Relaxed structures: ReFe3

The amount of Cd in ReFe3 was varied, by putting it in place of one Re atom in cells of 24 and 16 atoms. In each cell the atoms and the lattice relaxed.

ReFe3 (P63/mmc), relaxed in PBEsol (VASP):
{"group": "P6_3/mmc", "cell": {"a": 5.026, "c": 4.005}, "sites": [["Fe", "6h", 0.1623, 0.3247, 0.25], ["Re", "2d", "1/3", "2/3", 0.75]]}

Cd substituting for Re in ReFe3 (P63/mmc), 16.7% Cd, spin-polarized, relaxed in PBEsol (VASP):
{"group": "R32", "cell": {"a": 8.762, "c": 12.096}, "sites": [["Cd", "3a", 0, 0, 0], ["Fe", "9d", 0, 0.4955, 0], ["Fe", "9e", 0, 0.1696, 0.5], ["Fe", "18f", 0.0008, 0.1761, 0.1707], ["Fe", "18f", 0.0068, 0.498, 0.3334], ["Re", "6c", 0, 0, 0.3339], ["Re", "9e", 0, 0.6669, 0.5]]}

Cd substituting for Re in ReFe3 (P63/mmc), 25% Cd, spin-polarized, relaxed in PBEsol (VASP):
{"group": "P-6m2", "cell": {"a": 5.08, "c": 8.115}, "sites": [["Cd", "1e", "2/3", "1/3", 0], ["Fe", "3j", 0.1581, 0.3163, 0], ["Fe", "3k", 0.1631, 0.3263, 0.5], ["Fe", "6n", 0.3167, 0.1584, 0.2599], ["Re", "1f", "2/3", "1/3", 0.5], ["Re", "2h", "1/3", "2/3", 0.2534]]}
